Relaxed structures: YCo3

Biaxial strain was applied to YCo3 in the (0001) plane. Positive strain is tensile. The atoms and the rest of the lattice relaxed, so that the only stress is the imposed one.

YCo3 (R-3m), -0.8% biaxial strain in the (0001) plane, spin-polarized, relaxed in PBEsol (VASP):
{"group": "R-3m", "cell": {"a": 4.847, "c": 24.164}, "sites": [["Co", "3b", 0, 0, 0.5], ["Co", "6c", 0, 0, 0.3342], ["Co", "18h", 0.0006, 0.5003, 0.9191], ["Y", "3a", 0, 0, 0], ["Y", "6c", 0, 0, 0.1396]]}

YCo3 (R-3m), -1.6% biaxial strain in the (0001) plane, spin-polarized, relaxed in PBEsol (VASP):
{"group": "R-3m", "cell": {"a": 4.808, "c": 24.34}, "sites": [["Co", "3b", 0, 0, 0.5], ["Co", "6c", 0, 0, 0.3341], ["Co", "18h", 0.0004, 0.5002, 0.9193], ["Y", "3a", 0, 0, 0], ["Y", "6c", 0, 0, 0.1394]]}

YCo3 (R-3m), -2.4% biaxial strain in the (0001) plane, spin-polarized, relaxed in PBEsol (VASP):
{"group": "R-3m", "cell": {"a": 4.769, "c": 24.518}, "sites": [["Co", "3b", 0, 0, 0.5], ["Co", "6c", 0, 0, 0.3342], ["Co", "18h", 0.0004, 0.5002, 0.9195], ["Y", "3a", 0, 0, 0], ["Y", "6c", 0, 0, 0.1392]]}

YCo3 (R-3m), -2.4% biaxial strain in the (0001) plane, other dimensions held, spin-polarized, relaxed in PBEsol (VASP):
{"group": "R-3m", "cell": {"a": 4.769, "c": 23.987}, "sites": [["Co", "3b", 0, 0, 0.5], ["Co", "6c", 0, 0, 0.3339], ["Co", "18h", 0.0003, 0.5001, 0.919], ["Y", "3a", 0, 0, 0], ["Y", "6c", 0, 0, 0.1397]]}
